Crystal record: Mn6IrPt (P-6m2)

The starting structure is that of Mn3Ir (P6_3/mmc), with half of the Ir replaced by Pt in one ordered arrangement.

How was it computed?
Structure relaxed by PBE in our DFT code. Relaxed separately: the machine-learned potential PET-OMat-S.

Computing times, on virtual CPUs of a shared Intel Xeon (Granite Rapids) server
Method | k-points | One run
PBE (our DFT code) | 9×9×10 | 2.6 min on 1 CPU
r2SCAN (VASP) | 9×9×10 | not given
PET-OMat-S | n/a | under 1 s on 1 CPU
One run is the wall time to compute the 8-atom cell from scratch, at fixed geometry with those k-points, plus any analysis of its bands, orbitals and charges, which differs between methods.

The density of states is a broadened average over interpolated bands, and can be 20% or more from the value at the Fermi level itself. The properties listed below are for a state with no moment on Mn. The formation energy's elemental references include antiferromagnetic fcc Mn.

Where are the atoms?
The crystal is hexagonal (P-6m2). Its primitive cell in POSCAR format:
Mn6IrPt
1.0
2.5987 -4.5011 0
2.5987 4.5011 0
0 0 4.0401
Mn Ir Pt
6 1 1
Direct
0.1522 0.3043 0.5
0.6957 0.8478 0.5
0.1522 0.8478 0.5
0.8468 0.6937 0
0.3063 0.1532 0
0.8468 0.1532 0
0.6667 0.3333 0.5
0.3333 0.6667 0

What is known of its stability?
At 0 K, PBE finds no imaginary vibration at the zone centre.

What does the calculation predict?
Property | PBE | PET-OMat-S
Formation energy (eV/atom) | −0.182 | −0.199
Volume per atom (Å³) | 11.81 | 11.74
Bulk modulus (GPa) | 281 | 183
Density of states at E_F (states/eV per atom) | 0.78 | n/a
Shear modulus (GPa) | 157 | 97
Highest phonon at Γ (cm⁻¹) | 310 | 261

It has no band gap in PBE, and the states at the Fermi level are mainly Mn d.